Hexagonal MgZr3 from first principles

The starting structure is a calculated one from the Alexandria database (agm003165209).

r2SCAN: meta-GGA DFT (our DFT code), gave the structure
HSE06: hybrid DFT (our DFT code), relaxed for itself

Computing times, on virtual CPUs of a shared AMD EPYC server
Method | k-points | One run
r2SCAN (our DFT code) | 15×15×4 | 46 s on 1 CPU
r2SCAN (VASP) | 15×15×4 | not given
r2SCAN (our DFT code, second run) | 15×15×4 | 33 s on 1 CPU
MS-PBEl (VASP) | 15×15×4 | not given
HSE06 (our DFT code) | 12×12×3 | 44 s on 4 CPUs
HISS+SOC (our DFT code) | 12×12×3 | 1.8 min on 12 CPUs
One run is the wall time to compute the 4-atom cell from scratch, at fixed geometry with those k-points, plus any analysis of its bands, orbitals and charges, which differs between methods.

The plasma energy is the unscreened one, from the bands' slopes on the Fermi surface, which was sampled on a fine grid of its own, and not on the k-mesh. It is not the plasmon's energy, which is shifted by transitions between bands. Among metals that have been measured, Drude fits to optical data mostly come within 10% of such values for simple and noble metals. They are up to about 40% lower for transition metals and their compounds, and lower still for strongly correlated ones. The mean over directions is a root mean square. The product ρλ of resistivity and mean free path follows from the Fermi surface alone, which was sampled on a fine grid of its own, and not on the k-mesh. It assumes one mean free path λ for all electrons, and gives neither ρ nor λ by itself. The smaller it is, the less resistivity a thin film's or wire's surfaces add. As a guide to real films it is rough: among metals that have been measured, fits to resistivity against thickness match it for some, and are larger for most, at times tenfold. The mean over directions is a harmonic one, and can be far from the value in any one direction: here the values in the basal plane and along c differ by a factor of up to 1.8. HSE06 tends to make a metal's bands too wide and its moments too large, so a GGA is often nearer to measurement.

The crystal is hexagonal (P-6m2). Its primitive cell in JSON:
{"lattice_angstrom": [[3.1926, 0.0, 0.0], [-1.5963, 2.7649, 0.0], [0.0, 0.0, 10.5534]], "species": ["Mg", "Zr", "Zr", "Zr"], "fractional": [[0.0, 0.0, 0.0], [0.0, 0.0, 0.5], [0.3333, 0.6667, 0.2571], [0.3333, 0.6667, 0.7429]]}

Property | Method and value
Formation energy (eV/atom) | r2SCAN gives 0.053, HSE06 gives 0.065
Volume per atom (Å³) | r2SCAN gives 23.29, HSE06 gives 23.38
Drude plasma energy (mean over directions), in eV | r2SCAN gives 3.60
Resistivity times mean free path, ρλ (mean over directions), in 10⁻¹⁶ Ω m² | r2SCAN gives 16.2

It has no band gap in r2SCAN, and the states at the Fermi level are mainly Zr d. It has none in HSE06 or HISS+SOC either. LDA in the program VASP disagrees on the volume per atom, giving 21.62 Å³.

At 0 K, PBEsol in our DFT code finds an imaginary vibration in a supercell of 288 atoms, which may only come from too few k-points, though the hybrid HISS+SOC in our DFT code finds no imaginary vibration at the zone centre. In r2SCAN it is unstable against its elements.